Relaxed structures: Sr2NbTiO6

Hydrostatic pressure was applied to Sr2NbTiO6. The atoms and the lattice relaxed at each pressure.

Sr2NbTiO6 (P4/mmm), at 4 GPa, relaxed in PBEsol:
{"group": "P4/mmm", "cell": {"a": 3.933, "c": 7.863}, "sites": [["Nb", "1d", 0.5, 0.5, 0.5], ["O", "2e", 0, 0.5, 0.5], ["O", "2f", 0, 0.5, 0], ["O", "2h", 0.5, 0.5, 0.2477], ["Sr", "2g", 0, 0, 0.2338], ["Ti", "1c", 0.5, 0.5, 0]]}

Sr2NbTiO6 (P4/mmm), at 8 GPa, relaxed in PBEsol:
{"group": "P4/mmm", "cell": {"a": 3.908, "c": 7.812}, "sites": [["Nb", "1d", 0.5, 0.5, 0.5], ["O", "2e", 0, 0.5, 0.5], ["O", "2f", 0, 0.5, 0], ["O", "2h", 0.5, 0.5, 0.2474], ["Sr", "2g", 0, 0, 0.2343], ["Ti", "1c", 0.5, 0.5, 0]]}

Sr2NbTiO6 (P4/mmm), at 16 GPa, relaxed in PBEsol:
{"group": "P4/mmm", "cell": {"a": 3.865, "c": 7.723}, "sites": [["Nb", "1d", 0.5, 0.5, 0.5], ["O", "2e", 0, 0.5, 0.5], ["O", "2f", 0, 0.5, 0], ["O", "2h", 0.5, 0.5, 0.247], ["Sr", "2g", 0, 0, 0.235], ["Ti", "1c", 0.5, 0.5, 0]]}
